Crystal record: HfWV2Si4 (Pm)

HfWV2Si4 was modelled from HfWTi2Si4 (Pm; itself made from TiSi by substitution) by replacing Ti by V.

Method
Structure relaxed by PBEsol in the program VASP. Relaxed separately: the machine-learned potential PET-OMat-S.

Computing times, on virtual CPUs of a shared server
Method | k-points | One run
PBEsol (VASP) | 8×10×6 | 4.2 min on 2 CPUs
revTPSS (VASP) | 8×10×6 | 5 min on 4 CPUs
PET-OMat-S | n/a | under 1 s on 1 CPU
One run is the wall time to compute the 8-atom cell from scratch, at fixed geometry with those k-points, plus any analysis of its bands, orbitals and charges, which differs between methods.

The density of states is a broadened average over interpolated bands, and can be 20% or more from the value at the Fermi level itself.

Structure
The crystal is monoclinic (Pm). Its primitive cell in JSON:
{"lattice_angstrom": [[0.0, -0.109, 4.8415], [-3.8899, 0.0, 0.0], [0.0, -6.0468, 0.0149]], "species": ["Si", "Si", "Si", "Si", "V", "V", "Hf", "W"], "fractional": [[0.8503, 0.5, 0.5345], [0.1365, 0.0, 0.4361], [0.355, 0.0, 0.9775], [0.6596, 0.5, 0.0524], [0.638, 0.0, 0.3237], [0.8613, 0.0, 0.8206], [0.3561, 0.5, 0.6778], [0.1432, 0.5, 0.1775]]}

Stability
At 0 K, PET-OMat-S finds it unstable, with imaginary vibration in a supercell of 64 atoms (down to 58i cm⁻¹).

Properties
Property | PBEsol | PET-OMat-S
Formation energy (eV/atom) | −0.419 | −0.371
Volume per atom (Å³) | 14.23 | 14.56
Bulk modulus (GPa) | n/a | 177
Density of states at E_F (states/eV per atom) | 0.78 | n/a

It has no band gap in PBEsol, and the states at the Fermi level are mainly V d.